Relaxed structures: NbTa3C2

Biaxial strain was applied to NbTa3C2 in the (001) plane. Positive strain is tensile. Indices refer to the conventional cell of the ordered crystal (C2/m). On the hexagonal axes of the simpler crystal in which Nb and Ta aren't told apart, (001) is of the type {10-10}. The atoms and the rest of the lattice relaxed, so that the only stress is the imposed one.

NbTa3C2 (C2/m), -1.5% biaxial strain in the (001) plane, relaxed in r2SCAN (VASP):
{"group": "C2/m", "cell": {"a": 9.757, "b": 6.146, "c": 7.288, "beta": 131.48}, "sites": [["C", "2c", 0, 0, 0.5], ["C", "2d", 0, 0.5, 0.5], ["C", "4e", 0.25, 0.25, 0], ["Nb", "4i", 0.0401, 0, 0.835], ["Ta", "4i", 0.0405, 0.5, 0.8352], ["Ta", "8j", 0.2094, 0.2496, 0.6654]]}

NbTa3C2 (C2/m), -1.5% biaxial strain in the (001) plane, relaxed in PBEsol (VASP):
{"group": "C2/m", "cell": {"a": 9.71, "b": 6.107, "c": 7.248, "beta": 131.49}, "sites": [["C", "2c", 0, 0, 0.5], ["C", "2d", 0, 0.5, 0.5], ["C", "4e", 0.25, 0.25, 0], ["Nb", "4i", 0.0405, 0, 0.8345], ["Ta", "4i", 0.0404, 0.5, 0.8348], ["Ta", "8j", 0.2096, 0.2497, 0.6657]]}

NbTa3C2 (C2/m), +1.5% biaxial strain in the (001) plane, relaxed in r2SCAN (VASP):
{"group": "C2/m", "cell": {"a": 10.055, "b": 6.333, "c": 7.303, "beta": 132.97}, "sites": [["C", "2c", 0, 0, 0.5], ["C", "2d", 0, 0.5, 0.5], ["C", "4e", 0.25, 0.25, 0], ["Nb", "4i", 0.2081, 0, 0.1684], ["Ta", "4i", 0.2081, 0.5, 0.1678], ["Ta", "8j", 0.0411, 0.2505, 0.3316]]}

NbTa3C2 (C2/m), +1.5% biaxial strain in the (001) plane, relaxed in PBEsol (VASP):
{"group": "C2/m", "cell": {"a": 10.006, "b": 6.293, "c": 7.259, "beta": 132.97}, "sites": [["C", "2c", 0, 0, 0.5], ["C", "2d", 0, 0.5, 0.5], ["C", "4e", 0.25, 0.25, 0], ["Nb", "4i", 0.2087, 0, 0.1681], ["Ta", "4i", 0.2081, 0.5, 0.1677], ["Ta", "8j", 0.0412, 0.2504, 0.3318]]}

NbTa3C2 (C2/m), +3% biaxial strain in the (001) plane, relaxed in r2SCAN (VASP):
{"group": "C2/m", "cell": {"a": 10.203, "b": 6.427, "c": 7.289, "beta": 133.41}, "sites": [["C", "2c", 0, 0, 0.5], ["C", "2d", 0, 0.5, 0.5], ["C", "4e", 0.25, 0.25, 0], ["Nb", "4i", 0.2095, 0, 0.17], ["Ta", "4i", 0.2096, 0.5, 0.1694], ["Ta", "8j", 0.0396, 0.2506, 0.3301]]}

NbTa3C2 (C2/m), +3% biaxial strain in the (001) plane, relaxed in PBEsol (VASP):
{"group": "C2/m", "cell": {"a": 10.154, "b": 6.386, "c": 7.234, "beta": 133.35}, "sites": [["C", "2c", 0, 0, 0.5], ["C", "2d", 0, 0.5, 0.5], ["C", "4e", 0.25, 0.25, 0], ["Nb", "4i", 0.2102, 0, 0.1697], ["Ta", "4i", 0.2096, 0.5, 0.1693], ["Ta", "8j", 0.0396, 0.2505, 0.3303]]}

NbTa3C2 (C2/m), +3% biaxial strain in the (001) plane, other dimensions held, relaxed in r2SCAN (VASP):
{"group": "C2/m", "cell": {"a": 10.203, "b": 6.427, "c": 7.426, "beta": 133.35}, "sites": [["C", "2c", 0, 0, 0.5], ["C", "2d", 0, 0.5, 0.5], ["C", "4e", 0.25, 0.25, 0], ["Nb", "4i", 0.2086, 0, 0.1672], ["Ta", "4i", 0.2087, 0.5, 0.1665], ["Ta", "8j", 0.0403, 0.2506, 0.3328]]}

NbTa3C2 (C2/m), +3% biaxial strain in the (001) plane, other dimensions held, relaxed in PBEsol (VASP):
{"group": "C2/m", "cell": {"a": 10.154, "b": 6.386, "c": 7.385, "beta": 133.37}, "sites": [["C", "2c", 0, 0, 0.5], ["C", "2d", 0, 0.5, 0.5], ["C", "4e", 0.25, 0.25, 0], ["Nb", "4i", 0.2092, 0, 0.1666], ["Ta", "4i", 0.2087, 0.5, 0.1661], ["Ta", "8j", 0.0405, 0.2505, 0.3333]]}
